Relaxed structures: Zr2TiNiSi4

Biaxial strain was applied to Zr2TiNiSi4 in the (100) plane. Positive strain is tensile. Indices refer to the conventional cell of the ordered crystal (Pm). The atoms and the rest of the lattice relaxed, so that the only stress is the imposed one.

Zr2TiNiSi4 (Pm), -1.5% biaxial strain in the (100) plane, relaxed in PBE (VASP):
{"group": "Pm", "cell": {"a": 5.264, "b": 3.7, "c": 6.359, "beta": 95.89}, "sites": [["Ni", "1a", 0.5637, 0, 0.3573], ["Si", "1a", 0.1193, 0, 0.4275], ["Si", "1a", 0.3919, 0, 0.9805], ["Si", "1b", 0.6766, 0.5, 0.0948], ["Si", "1b", 0.8257, 0.5, 0.4856], ["Ti", "1b", 0.1724, 0.5, 0.173], ["Zr", "1a", 0.8845, 0, 0.8089], ["Zr", "1b", 0.366, 0.5, 0.6724]]}

Zr2TiNiSi4 (Pm), -3% biaxial strain in the (100) plane, relaxed in PBE (VASP):
{"group": "Pm", "cell": {"a": 5.34, "b": 3.644, "c": 6.263, "beta": 95.3}, "sites": [["Ni", "1a", 0.5596, 0, 0.3537], ["Si", "1a", 0.1218, 0, 0.4281], ["Si", "1a", 0.392, 0, 0.9798], ["Si", "1b", 0.6736, 0.5, 0.0997], ["Si", "1b", 0.8304, 0.5, 0.4861], ["Ti", "1b", 0.1669, 0.5, 0.1694], ["Zr", "1a", 0.8854, 0, 0.8137], ["Zr", "1b", 0.3703, 0.5, 0.6695]]}

Zr2TiNiSi4 (Pm), -4.5% biaxial strain in the (100) plane, relaxed in PBE (VASP):
{"group": "Pm", "cell": {"a": 5.422, "b": 3.587, "c": 6.167, "beta": 94.79}, "sites": [["Ni", "1a", 0.5537, 0, 0.3516], ["Si", "1a", 0.1228, 0, 0.4296], ["Si", "1a", 0.3927, 0, 0.9795], ["Si", "1b", 0.672, 0.5, 0.1029], ["Si", "1b", 0.8338, 0.5, 0.4854], ["Ti", "1b", 0.1632, 0.5, 0.1661], ["Zr", "1a", 0.8859, 0, 0.8177], ["Zr", "1b", 0.3759, 0.5, 0.6671]]}

Zr2TiNiSi4 (Pm), -4.5% biaxial strain in the (100) plane, other dimensions held, relaxed in PBE (VASP):
{"group": "Pm", "cell": {"a": 5.189, "b": 3.587, "c": 6.168, "beta": 96.58}, "sites": [["Ni", "1a", 0.5601, 0, 0.3596], ["Si", "1a", 0.11, 0, 0.4231], ["Si", "1a", 0.3962, 0, 0.9799], ["Si", "1b", 0.6806, 0.5, 0.0968], ["Si", "1b", 0.8259, 0.5, 0.4885], ["Ti", "1b", 0.1757, 0.5, 0.1695], ["Zr", "1a", 0.8854, 0, 0.8133], ["Zr", "1b", 0.3663, 0.5, 0.6695]]}
